Relaxed structures: TlI

In TlI, every Tl atom was replaced by K, In or Cs. Each began in the structure of TlI, and the atoms and the lattice relaxed within its symmetry.

TlI (Pm-3m), unstable to distortion according to a learned potential, relaxed in PBE (GPAW):
{"group": "Pm-3m", "cell": {"a": 4.278}, "sites": [["I", "1b", 0.5, 0.5, 0.5], ["Tl", "1a", 0, 0, 0]]}

TlI (Pm-3m), unstable to distortion according to a learned potential, relaxed in LDA (VASP):
{"group": "Pm-3m", "cell": {"a": 4.068}, "sites": [["I", "1b", 0.5, 0.5, 0.5], ["Tl", "1a", 0, 0, 0]]}

KI (Pm-3m), relaxed in PBE (GPAW):
{"group": "Pm-3m", "cell": {"a": 4.339}, "sites": [["I", "1b", 0.5, 0.5, 0.5], ["K", "1a", 0, 0, 0]]}

InI (Pm-3m), unstable to distortion according to a learned potential, relaxed in PBE (GPAW):
{"group": "Pm-3m", "cell": {"a": 4.228}, "sites": [["I", "1b", 0.5, 0.5, 0.5], ["In", "1a", 0, 0, 0]]}

InI (Pm-3m), unstable to distortion according to a learned potential, relaxed in LDA (VASP):
{"group": "Pm-3m", "cell": {"a": 4.041}, "sites": [["I", "1b", 0.5, 0.5, 0.5], ["In", "1a", 0, 0, 0]]}

InI (Pm-3m), unstable to distortion according to a learned potential, relaxed in r2SCAN (VASP):
{"group": "Pm-3m", "cell": {"a": 4.216}, "sites": [["I", "1b", 0.5, 0.5, 0.5], ["In", "1a", 0, 0, 0]]}

CsI (Pm-3m), relaxed in PBE (GPAW):
{"group": "Pm-3m", "cell": {"a": 4.671}, "sites": [["Cs", "1a", 0, 0, 0], ["I", "1b", 0.5, 0.5, 0.5]]}

CsI (Pm-3m), held on the lattice of TlI, relaxed in PBE (GPAW):
{"group": "Pm-3m", "cell": {"a": 4.278}, "sites": [["Cs", "1a", 0, 0, 0], ["I", "1b", 0.5, 0.5, 0.5]]}

CsI (Pm-3m), held on the lattice of TlI, relaxed in LDA (VASP):
{"group": "Pm-3m", "cell": {"a": 4.068}, "sites": [["Cs", "1a", 0, 0, 0], ["I", "1b", 0.5, 0.5, 0.5]]}

CsI (Pm-3m), held on the lattice of TlI, relaxed in r2SCAN (VASP):
{"group": "Pm-3m", "cell": {"a": 4.245}, "sites": [["Cs", "1a", 0, 0, 0], ["I", "1b", 0.5, 0.5, 0.5]]}
